Relaxed structures: Rh2Ge

Films of Rh2Ge with (100) faces were cut to different thicknesses. Each has the bulk's composition, and bare surfaces. The in-plane lattice was held at the bulk's, and all atoms relaxed.

Rh2Ge (Pnma), relaxed in r2SCAN:
{"group": "Pnma", "cell": {"a": 5.495, "b": 4.006, "c": 7.581}, "sites": [["Ge", "4c", 0.2148, 0.25, 0.1048], ["Rh", "4c", 0.0302, 0.25, 0.7966], ["Rh", "4c", 0.1613, 0.25, 0.4301]]}

Rh2Ge (Pnma), relaxed in PBEsol:
{"group": "Pnma", "cell": {"a": 5.42, "b": 4.002, "c": 7.575}, "sites": [["Ge", "4c", 0.2101, 0.25, 0.1039], ["Rh", "4c", 0.0304, 0.25, 0.7935], ["Rh", "4c", 0.1633, 0.25, 0.4304]]}

The (100) surface of Rh2Ge (Pnma), 5.4 Å film, relaxed in r2SCAN:
12
Lattice="4.0065 0 0 0 7.58 0 0 0 18.091" pbc="T T F"
Rh 1.002 5.99 6.986
Ge 1.002 0.834 7.113
Ge 3.005 4.554 7.33
Rh 3.005 1.808 8.149
Rh 1.002 3.421 8.214
Rh 3.005 6.825 8.525
Rh 1.002 0.755 9.566
Rh 3.005 4.159 9.877
Rh 1.002 5.772 9.942
Ge 1.002 3.026 10.761
Ge 3.005 6.746 10.978
Rh 3.005 1.59 11.105

The (100) surface of Rh2Ge (Pnma), 5.4 Å film, relaxed in PBEsol:
12
Lattice="4.0017 0 0 0 7.5751 0 0 0 18.091" pbc="T T F"
Rh 1 5.945 7.012
Ge 1 0.804 7.16
Ge 3.001 4.52 7.315
Rh 3.001 1.813 8.216
Rh 1 3.406 8.234
Rh 3.001 6.826 8.494
Rh 1 0.749 9.597
Rh 3.001 4.169 9.857
Rh 1 5.762 9.875
Ge 1 3.055 10.776
Ge 3.001 6.771 10.931
Rh 3.001 1.63 11.079

The (100) surface of Rh2Ge (Pnma), 8.1 Å film, relaxed in r2SCAN:
18
Lattice="4.0065 0 0 0 7.58 0 0 0 20.8011" pbc="T T F"
Rh 1.002 6.069 6.707
Ge 3.005 4.713 7.294
Ge 1.002 0.815 7.512
Rh 1.002 3.309 7.481
Rh 3.005 7.011 8.336
Rh 3.005 2.035 8.844
Rh 1.002 5.399 9.229
Rh 1.002 0.463 10.02
Ge 1.002 2.991 10.014
Rh 3.005 4.253 10.781
Ge 3.005 6.781 10.787
Rh 3.005 1.609 11.572
Rh 1.002 5.825 11.957
Rh 1.002 3.221 12.466
Ge 3.005 4.605 13.289
Rh 3.005 7.099 13.32
Ge 1.002 0.923 13.507
Rh 3.005 2.279 14.094

The (100) surface of Rh2Ge (Pnma), 8.1 Å film, relaxed in PBEsol:
18
Lattice="4.0017 0 0 0 7.5751 0 0 0 20.8011" pbc="T T F"
Rh 1 6.058 6.754
Ge 3.001 4.697 7.376
Ge 1 0.82 7.529
Rh 1 3.308 7.514
Rh 3.001 7.011 8.351
Rh 3.001 2.024 8.85
Rh 1 5.413 9.252
Rh 1 0.465 10.039
Ge 1 2.987 10.015
Rh 3.001 4.253 10.762
Ge 3.001 6.775 10.787
Rh 3.001 1.626 11.549
Rh 1 5.811 11.951
Rh 1 3.223 12.45
Ge 3.001 4.608 13.273
Rh 3.001 7.096 13.287
Ge 1 0.909 13.425
Rh 3.001 2.271 14.048

The (100) surface of Rh2Ge (Pnma), 10.8 Å film, relaxed in r2SCAN:
24
Lattice="4.0065 0 0 0 7.58 0 0 0 23.5111" pbc="T T F"
Rh 1.002 6.15 6.641
Ge 3.005 4.826 7.251
Ge 1.002 0.914 7.457
Rh 1.002 3.4 7.485
Rh 3.005 7.154 8.24
Rh 3.005 2.174 8.886
Rh 1.002 5.489 9.212
Rh 1.002 0.563 9.961
Ge 1.002 3.13 10.06
Ge 3.005 6.757 10.629
Rh 3.005 4.321 10.913
Rh 3.005 1.565 11.569
Rh 1.002 6.015 11.942
Rh 1.002 3.259 12.598
Ge 1.002 0.823 12.882
Ge 3.005 4.45 13.451
Rh 3.005 7.017 13.55
Rh 3.005 2.091 14.299
Rh 1.002 5.406 14.625
Rh 1.002 0.426 15.271
Rh 3.005 4.18 16.026
Ge 3.005 6.666 16.054
Ge 1.002 2.754 16.26
Rh 3.005 1.43 16.87

The (100) surface of Rh2Ge (Pnma), 10.8 Å film, relaxed in PBEsol:
24
Lattice="4.0017 0 0 0 7.5751 0 0 0 23.5111" pbc="T T F"
Rh 1 6.131 6.714
Ge 3.001 4.794 7.369
Ge 1 0.908 7.491
Rh 1 3.386 7.535
Rh 3.001 7.132 8.29
Rh 3.001 2.146 8.894
Rh 1 5.482 9.249
Rh 1 0.552 9.994
Ge 1 3.105 10.083
Ge 3.001 6.76 10.678
Rh 3.001 4.313 10.9
Rh 3.001 1.596 11.562
Rh 1 5.979 11.949
Rh 1 3.262 12.611
Ge 1 0.815 12.833
Ge 3.001 4.47 13.428
Rh 3.001 7.023 13.517
Rh 3.001 2.093 14.262
Rh 1 5.429 14.617
Rh 1 0.443 15.221
Rh 3.001 4.189 15.976
Ge 3.001 6.667 16.021
Ge 1 2.781 16.143
Rh 3.001 1.444 16.797
